Relaxed structures: In3AlN2SbP

In In3AlN2SbP, every Al atom was replaced by B or Ga. Each began in the structure of In3AlN2SbP, and the atoms and the lattice relaxed within its symmetry.

In3AlN2SbP (Cm), relaxed in r2SCAN (our DFT code):
{"group": "Cm", "cell": {"a": 14.206, "b": 3.926, "c": 6.708, "beta": 117.59}, "sites": [["Al", "2a", 0.0097, 0.5, 0.9016], ["In", "2a", 0.0016, 0, 0.2998], ["In", "2a", 0.2234, 0.5, 0.4212], ["In", "2a", 0.2656, 0, 0.8873], ["N", "2a", 0.1762, 0, 0.5058], ["N", "2a", 0.4514, 0, 0.1001], ["P", "2a", 0.1941, 0.5, 0.0145], ["Sb", "2a", 0.438, 0.5, 0.6297]]}

In3AlN2SbP (Cm), relaxed in optPBE-vdW (VASP):
{"group": "Cm", "cell": {"a": 14.46, "b": 3.951, "c": 6.837, "beta": 117.63}, "sites": [["Al", "2a", 0.0099, 0.5, 0.902], ["In", "2a", 0.0024, 0, 0.2989], ["In", "2a", 0.2253, 0.5, 0.4235], ["In", "2a", 0.2642, 0, 0.8882], ["N", "2a", 0.1766, 0, 0.508], ["N", "2a", 0.4504, 0, 0.0953], ["P", "2a", 0.1924, 0.5, 0.0172], ["Sb", "2a", 0.4388, 0.5, 0.6269]]}

In3AlN2SbP (Cm), relaxed in LDA (CP2K):
{"group": "Cm", "cell": {"a": 14.164, "b": 3.856, "c": 6.668, "beta": 118.04}, "sites": [["Al", "2a", 0.0098, 0.5, 0.9033], ["In", "2a", 0.002, 0, 0.2995], ["In", "2a", 0.2247, 0.5, 0.4217], ["In", "2a", 0.2658, 0, 0.8887], ["N", "2a", 0.1765, 0, 0.5075], ["N", "2a", 0.4499, 0, 0.0978], ["P", "2a", 0.1929, 0.5, 0.0147], ["Sb", "2a", 0.4385, 0.5, 0.6268]]}

In3BN2SbP (Cm), relaxed in PBEsol (our DFT code):
{"group": "Cm", "cell": {"a": 13.46, "b": 3.736, "c": 6.494, "beta": 115.29}, "sites": [["B", "2a", 0.0063, 0.5, 0.901], ["In", "2a", 0.002, 0, 0.2897], ["In", "2a", 0.2329, 0.5, 0.4281], ["In", "2a", 0.262, 0, 0.8838], ["N", "2a", 0.1771, 0, 0.511], ["N", "2a", 0.454, 0, 0.0669], ["P", "2a", 0.1723, 0.5, 0.0102], ["Sb", "2a", 0.4532, 0.5, 0.6693]]}

In3BN2SbP (Cm), relaxed in HSE06 (our DFT code):
{"group": "Cm", "cell": {"a": 13.454, "b": 3.764, "c": 6.465, "beta": 115.13}, "sites": [["B", "2a", 0.0049, 0.5, 0.8995], ["In", "2a", 0.0033, 0, 0.2922], ["In", "2a", 0.2326, 0.5, 0.4265], ["In", "2a", 0.2612, 0, 0.8829], ["N", "2a", 0.178, 0, 0.5087], ["N", "2a", 0.4544, 0, 0.071], ["P", "2a", 0.1734, 0.5, 0.0082], ["Sb", "2a", 0.4523, 0.5, 0.6712]]}

In3BN2SbP (Cm), relaxed in LDA (CP2K):
{"group": "Cm", "cell": {"a": 13.414, "b": 3.714, "c": 6.449, "beta": 115.48}, "sites": [["B", "2a", 0.0062, 0.5, 0.8979], ["In", "2a", 0.0021, 0, 0.2894], ["In", "2a", 0.2333, 0.5, 0.4297], ["In", "2a", 0.2623, 0, 0.8871], ["N", "2a", 0.1773, 0, 0.5128], ["N", "2a", 0.4541, 0, 0.0652], ["P", "2a", 0.172, 0.5, 0.0111], ["Sb", "2a", 0.4527, 0.5, 0.6668]]}

In3GaN2SbP (Cm), relaxed in PBEsol (our DFT code):
{"group": "Cm", "cell": {"a": 14.256, "b": 3.862, "c": 6.751, "beta": 117.91}, "sites": [["Ga", "2a", 0.0133, 0.5, 0.8969], ["In", "2a", 0.0002, 0, 0.2933], ["In", "2a", 0.2231, 0.5, 0.4272], ["In", "2a", 0.2655, 0, 0.8881], ["N", "2a", 0.1744, 0, 0.5096], ["N", "2a", 0.4489, 0, 0.0957], ["P", "2a", 0.197, 0.5, 0.0265], ["Sb", "2a", 0.4376, 0.5, 0.6227]]}

In3GaN2SbP (Cm), relaxed in optPBE-vdW (VASP):
{"group": "Cm", "cell": {"a": 14.535, "b": 3.933, "c": 6.877, "beta": 117.78}, "sites": [["Ga", "2a", 0.0122, 0.5, 0.8943], ["In", "2a", 0.0014, 0, 0.2944], ["In", "2a", 0.2245, 0.5, 0.4284], ["In", "2a", 0.2643, 0, 0.8898], ["N", "2a", 0.1753, 0, 0.5105], ["N", "2a", 0.4489, 0, 0.0942], ["P", "2a", 0.1955, 0.5, 0.0265], ["Sb", "2a", 0.4379, 0.5, 0.6219]]}

In3GaN2SbP (Cm), relaxed in HSE06 (our DFT code):
{"group": "Cm", "cell": {"a": 14.217, "b": 3.914, "c": 6.715, "beta": 117.77}, "sites": [["Ga", "2a", 0.011, 0.5, 0.8933], ["In", "2a", 0.001, 0, 0.2967], ["In", "2a", 0.223, 0.5, 0.4249], ["In", "2a", 0.2654, 0, 0.889], ["N", "2a", 0.1755, 0, 0.5073], ["N", "2a", 0.45, 0, 0.1004], ["P", "2a", 0.1966, 0.5, 0.0216], ["Sb", "2a", 0.4376, 0.5, 0.6268]]}

In3GaN2SbP (Cm), relaxed in LDA (CP2K):
{"group": "Cm", "cell": {"a": 14.191, "b": 3.841, "c": 6.701, "beta": 117.94}, "sites": [["Ga", "2a", 0.4874, 0, 0.106], ["In", "2a", 0.2345, 0.5, 0.1098], ["In", "2a", 0.2759, 0, 0.5718], ["In", "2a", 0.4994, 0.5, 0.7061], ["N", "2a", 0.0514, 0.5, 0.9051], ["N", "2a", 0.3251, 0.5, 0.4894], ["P", "2a", 0.3039, 0, 0.9738], ["Sb", "2a", 0.0624, 0, 0.378]]}
